Relaxed structures: ZnGa4Al5

Films of ZnGa4Al5 with (110) faces were cut to different thicknesses. Each has the bulk's composition, and bare surfaces. Indices refer to the conventional cell of the ordered crystal (P-1). On the tetragonal axes of the simpler crystal in which Zn and Ga aren't told apart, (110) is of the type {110}. The in-plane lattice was held at the bulk's, and all atoms relaxed.

ZnGa4Al5 (started in P2/m), relaxed in r2SCAN:
{"group": "P-1", "cell": {"a": 2.873, "b": 2.873, "c": 19.682, "alpha": 90.01, "beta": 90.01, "gamma": 90.03}, "sites": [["Al", "1h", 0.5, 0.5, 0.5], ["Al", "2i", 0.4998, 0.5003, 0.7021], ["Al", "2i", 0.4998, 0.5002, 0.9045], ["Ga", "2i", 0, 0.0002, 0.6006], ["Ga", "2i", 0.0003, 0.9996, 0.1973], ["Zn", "1a", 0, 0, 0]]}

The (110) surface of ZnGa4Al5 (P2/m), 4.1 Å film, relaxed in PBEsol:
20
Lattice="4.0837 0.0013 0 -0.1305 19.6532 0 0 0 15.0546" pbc="T T F"
Ga -0.102 15.332 5.647
Al 1.937 16.854 5.856
Al -0.06 9.606 6.306
Ga 1.977 11.297 6.346
Al 1.944 13.891 6.408
Ga -0.016 3.655 6.479
Al 2.023 5.231 6.705
Ga 1.991 7.864 6.74
Zn 1.919 19.125 6.941
Al 2.035 2.112 7.361
Al -0.11 17.399 7.694
Zn 0.006 0.385 8.113
Ga -0.065 11.646 8.314
Al 3.985 14.281 8.349
Al -0.018 5.62 8.646
Ga 1.941 15.856 8.576
Ga -0.052 8.214 8.709
Al 1.985 9.905 8.748
Al -0.012 2.656 9.199
Ga 2.027 4.178 9.408

The (110) surface of ZnGa4Al5 (P2/m), 4.1 Å film, relaxed in r2SCAN:
20
Lattice="4.0613 0.014 0 -0.0691 19.6807 0 0 0 15.0546" pbc="T T F"
Ga -0.048 15.38 5.608
Al 1.978 16.895 5.867
Al -0.027 9.658 6.349
Ga 1.997 11.367 6.341
Al 1.988 13.957 6.335
Ga -0.007 3.71 6.508
Ga 2.009 7.912 6.627
Al 2.018 5.285 6.731
Zn 1.97 19.198 6.871
Al 2.029 2.155 7.32
Al -0.054 17.389 7.735
Zn 0.005 0.346 8.184
Al -0.044 14.259 8.324
Ga -0.034 11.632 8.428
Ga 1.982 15.834 8.547
Al -0.013 5.587 8.719
Ga -0.023 8.178 8.714
Al 2.002 9.886 8.705
Al -0.003 2.649 9.188
Ga 2.023 4.164 9.447

The (110) surface of ZnGa4Al5 (P2/m), 6.1 Å film, relaxed in PBEsol:
30
Lattice="4.0837 0.0013 0 -0.1305 19.6532 0 0 0 17.0828" pbc="T T F"
Ga 2.003 3.812 6.31
Ga 1.997 7.747 6.318
Ga 1.974 11.714 6.314
Ga 1.968 15.653 6.305
Al 4.056 1.853 6.524
Al 4.043 5.813 6.495
Al -0.056 9.729 6.518
Al -0.072 13.65 6.49
Al -0.084 17.614 6.521
Zn 1.92 19.56 6.714
Al 2.011 1.942 8.543
Ga 4.044 3.856 8.544
Al 2.003 5.811 8.544
Ga -0.045 7.754 8.544
Al 1.986 9.732 8.541
Ga -0.067 11.708 8.539
Al 1.969 13.652 8.539
Ga -0.072 15.608 8.538
Al 1.961 17.522 8.539
Zn -0.121 19.558 8.541
Zn 1.921 19.556 10.369
Al 4.056 1.849 10.562
Al 4.044 5.814 10.593
Al -0.056 9.733 10.564
Al -0.072 13.651 10.588
Al -0.084 17.611 10.559
Ga 2.004 3.81 10.778
Ga 1.997 7.749 10.769
Ga 1.975 11.716 10.765
Ga 1.968 15.651 10.773

The (110) surface of ZnGa4Al5 (P2/m), 6.1 Å film, relaxed in r2SCAN:
30
Lattice="4.0613 0.014 0 -0.0691 19.6807 0 0 0 17.0828" pbc="T T F"
Ga 2.013 3.834 6.303
Ga 2.009 7.775 6.301
Ga 2 11.727 6.3
Ga 1.996 15.671 6.301
Al 4.049 1.885 6.524
Al -0.017 5.838 6.501
Al -0.026 9.744 6.514
Al -0.035 13.651 6.5
Al -0.039 17.62 6.522
Zn 1.97 19.593 6.705
Al 2.018 1.955 8.542
Ga 4.044 3.888 8.543
Al 2.014 5.844 8.542
Ga -0.021 7.778 8.542
Al 2.005 9.752 8.541
Ga -0.03 11.712 8.541
Al 1.996 13.66 8.541
Ga -0.034 15.616 8.54
Al 1.992 17.549 8.541
Zn -0.06 19.585 8.541
Zn 1.97 19.591 10.378
Al 4.049 1.884 10.561
Al -0.017 5.838 10.583
Al -0.026 9.746 10.569
Al -0.035 13.652 10.581
Al -0.039 17.618 10.559
Ga 2.014 3.833 10.782
Ga 2.01 7.776 10.783
Ga 2 11.728 10.782
Ga 1.997 15.67 10.78

The (110) surface of ZnGa4Al5 (P2/m), 8.1 Å film, relaxed in PBEsol:
40
Lattice="4.0837 0.0013 0 -0.1305 19.6532 0 0 0 19.111" pbc="T T F"
Ga 1.973 11.733 6.329
Ga 1.955 15.716 6.302
Ga 2.018 3.758 6.369
Ga 1.999 7.751 6.358
Al -0.076 13.696 6.441
Al 0.005 1.671 6.494
Al -0.036 5.784 6.495
Al -0.056 9.738 6.469
Al -0.113 17.787 6.465
Zn 1.923 19.556 6.537
Al 2.042 1.798 8.539
Ga -0.02 3.763 8.495
Al 2.01 5.746 8.548
Ga -0.043 7.752 8.528
Al 1.987 9.726 8.51
Ga -0.066 11.702 8.5
Al 1.964 13.705 8.5
Ga -0.089 15.68 8.456
Al 1.934 17.634 8.508
Zn -0.119 19.542 8.622
Zn 1.923 19.527 10.489
Al 0 1.781 10.603
Al -0.03 5.71 10.611
Ga 2.001 7.713 10.611
Al -0.053 9.689 10.601
Ga 1.977 11.663 10.583
Al -0.075 13.669 10.563
Ga 1.955 15.653 10.616
Al -0.108 17.617 10.572
Ga 2.023 3.735 10.655
Al 2.047 1.628 12.646
Al 1.99 9.677 12.642
Al 1.97 13.631 12.616
Al 1.93 17.744 12.617
Zn -0.119 19.512 12.574
Al 2.01 5.719 12.67
Ga -0.084 15.658 12.742
Ga -0.021 3.699 12.809
Ga -0.039 7.682 12.783
Ga -0.065 11.664 12.753

The (110) surface of ZnGa4Al5 (P2/m), 8.1 Å film, relaxed in r2SCAN:
40
Lattice="4.0613 0.014 0 -0.0691 19.6807 0 0 0 19.111" pbc="T T F"
Ga 2.011 7.809 6.33
Ga 2.002 11.771 6.3
Ga 1.988 15.745 6.281
Ga 2.025 3.822 6.371
Al -0.035 13.72 6.442
Al 0.005 1.738 6.526
Al -0.014 5.845 6.508
Al -0.024 9.778 6.462
Al -0.052 17.795 6.483
Zn 1.973 19.614 6.595
Ga -0.042 15.685 8.448
Al 2.034 1.854 8.55
Ga -0.005 3.818 8.503
Al 2.018 5.801 8.548
Ga -0.019 7.797 8.525
Al 2.007 9.762 8.499
Ga -0.029 11.723 8.493
Al 1.996 13.723 8.49
Al 1.98 17.642 8.501
Zn -0.058 19.579 8.615
Zn 1.973 19.551 10.496
Al 0.003 1.806 10.61
Al -0.012 5.725 10.621
Ga 2.013 7.725 10.618
Al -0.023 9.686 10.612
Ga 2.002 11.652 10.586
Al -0.034 13.647 10.563
Ga 1.989 15.63 10.608
Al -0.051 17.595 10.561
Ga 2.026 3.764 10.663
Zn -0.058 19.516 12.516
Al 2.035 1.654 12.628
Al 2.008 9.671 12.649
Al 1.997 13.604 12.603
Al 1.979 17.71 12.585
Al 2.018 5.729 12.669
Ga -0.041 15.627 12.74
Ga -0.005 3.704 12.83
Ga -0.018 7.678 12.811
Ga -0.027 11.64 12.781
